Crystal record: CoNi3HfZrSi4 (P2)

This crystal was built from Co4HfZrSi4 (Cmmm; itself made from Co2HfSi2 by substitution) by replacing 75% of the Co by Ni in an ordered pattern.

We optimised the atoms and lattice with plane-wave PBEsol in VASP, keeping the symmetry. For comparison we relaxed it with the machine-learned potential MACE-MPA-0.

Computing times, on virtual CPUs of a shared server
Method | k-points | One run
PBEsol (VASP) | 7×7×6 | 3.2 min on 12 CPUs
MACE-MPA-0 | n/a | under 1 s on 1 CPU
One run is the wall time to compute the 10-atom cell from scratch, at fixed geometry with those k-points, plus any analysis of its bands, orbitals and charges, which differs between methods.

The density of states is a broadened average over interpolated bands, and can be 20% or more from the value at the Fermi level itself. The spins were started parallel, and another order may lie lower.

The crystal is monoclinic (P2). Its primitive cell in POSCAR format:
CoNi3HfZrSi4
1.0
2.6235 -4.8237 0
2.621 4.8223 0
0 0 5.2427
Si Ni Co Zr Hf
4 3 1 1 1
Direct
0.3817 0.621 0.001
0.6183 0.379 0.001
0.8791 0.1179 0.4991
0.1209 0.8821 0.4991
0.5 0 0.7495
0 0.5 0.7494
0 0.5 0.2506
0.5 0 0.2508
0 0 0.0012
0.5 0.5 0.4984

Property | Method and value
Formation energy (eV/atom) | PBEsol gives −0.858, MACE-MPA-0 gives −0.792
Spin moment per atom (μB) | PBEsol gives 0.08
Volume per atom (Å³) | PBEsol gives 13.26, MACE-MPA-0 gives 13.65
Bulk modulus (GPa) | MACE-MPA-0 gives 166
Density of states within 0.4 eV of E_F (states/eV per atom) | PBEsol gives 0.58

It has no band gap in PBEsol, and the states at the Fermi level are mainly Ni d and Co d.

At 0 K, MACE-MPA-0 finds no imaginary vibration in a supercell of 80 atoms. Its PBEsol energy of mixing from Co4HfZrSi4 and Ni4HfZrSi4 in the Cmmm structure is +10 meV/atom.